Relaxed structures: LiLa2TaO6

Films of LiLa2TaO6 with (11-20) faces were cut to different thicknesses. Each has the bulk's composition, and bare surfaces. The in-plane lattice was held at the bulk's, and all atoms relaxed.

The (11-20) surface of LiLa2TaO6 (R-3), 5.7 Å film, relaxed in PBEsol:
20
Lattice="5.5399 0 0 -0.2528 7.9194 0 0 0 18.3052" pbc="T T F"
O 4.244 7.888 6.678
O 0.637 4.103 6.826
O 2.521 1.896 7.312
La 0.141 2.045 7.4
La 5.302 5.889 7.748
Ta 3.001 0.122 7.867
Li 2.405 3.999 7.88
O 2.777 6.036 8.078
O 0.867 7.915 8.473
O 4.314 3.505 8.844
O 3.869 0.454 9.461
O 1.524 3.964 9.832
O 5.153 5.843 10.227
Ta 5.183 3.838 10.438
Li -0.014 7.88 10.426
La 2.629 5.99 10.557
La 2.502 1.915 10.905
O 0.123 2.063 10.993
O 1.754 7.776 11.479
O 3.687 3.991 11.627

The (11-20) surface of LiLa2TaO6 (R-3), 8.5 Å film, relaxed in PBEsol (doubtful: the cells may differ in a second way, such as a distortion that only some of them made, so their differences needn't come from the stated change):
30
Lattice="5.5399 0 0 -0.2528 7.9194 0 0 0 21.1376" pbc="T T F"
O 4 0.299 6.445
O 0.599 3.902 6.687
O 0.728 7.619 7.264
La -0.024 1.96 7.456
La 5.202 5.618 7.648
Ta 2.551 7.857 7.759
Li 2.332 3.897 7.885
O 2.762 5.917 8.022
O 2.202 1.786 8.167
O 4.402 3.538 8.903
O 3.746 0.134 9.484
O 1.562 3.971 9.603
O 5.222 5.916 10.167
La 2.677 2.044 10.527
Li 0 0 10.569
Ta -0.126 3.96 10.569
La 2.61 5.876 10.611
O 0.065 2.003 10.97
O 3.725 3.948 11.534
O 1.541 7.785 11.654
O 0.885 4.382 12.235
O 3.085 6.133 12.97
O 2.525 2.002 13.115
Li 2.955 4.022 13.253
Ta 2.736 0.063 13.378
La 0.085 2.302 13.49
La 5.311 5.959 13.681
O 4.559 0.301 13.874
O 4.688 4.018 14.451
O 1.287 7.621 14.692

The (11-20) surface of LiLa2TaO6 (R-3), 11.3 Å film, relaxed in PBEsol (doubtful: the cells may differ in a second way, such as a distortion that only some of them made, so their differences needn't come from the stated change):
40
Lattice="5.5399 0 0 -0.2528 7.9194 0 0 0 23.97" pbc="T T F"
O 3.864 0.414 6.322
O 0.565 3.86 6.812
O 0.653 7.628 7.073
La 5.405 1.904 7.536
Ta 2.457 7.878 7.632
La 5.182 5.626 7.653
Li 2.233 3.864 7.96
O 2.666 5.938 7.986
O 2.081 1.729 8.241
O 4.358 3.559 9.026
O 3.849 0.159 9.254
O 1.671 3.936 9.797
O -0.164 5.885 10.059
La 2.845 1.983 10.532
La 2.772 6.002 10.465
Ta -0.056 3.964 10.644
Li 5.281 7.868 10.756
O 5.423 2.014 10.945
O 1.562 7.73 11.542
O 3.834 4.315 11.722
O 4.096 7.564 12.248
O 0.829 4.149 12.428
O 2.761 1.945 13.025
Li 2.65 4.011 13.214
Ta 2.447 7.915 13.326
La 5.338 1.977 13.438
La 5.158 5.877 13.505
O 2.555 5.994 13.911
O 0.973 0.024 14.173
O 4.334 3.801 14.716
O 3.826 0.4 14.944
O 0.562 2.231 15.729
Li 0.411 0.096 16.01
O 5.264 5.941 15.984
Ta -0.066 4.001 16.338
La 2.749 6.253 16.317
La 2.778 2.056 16.434
O 1.738 4.251 16.897
O 2.078 0.1 17.158
O 4.319 3.546 17.648
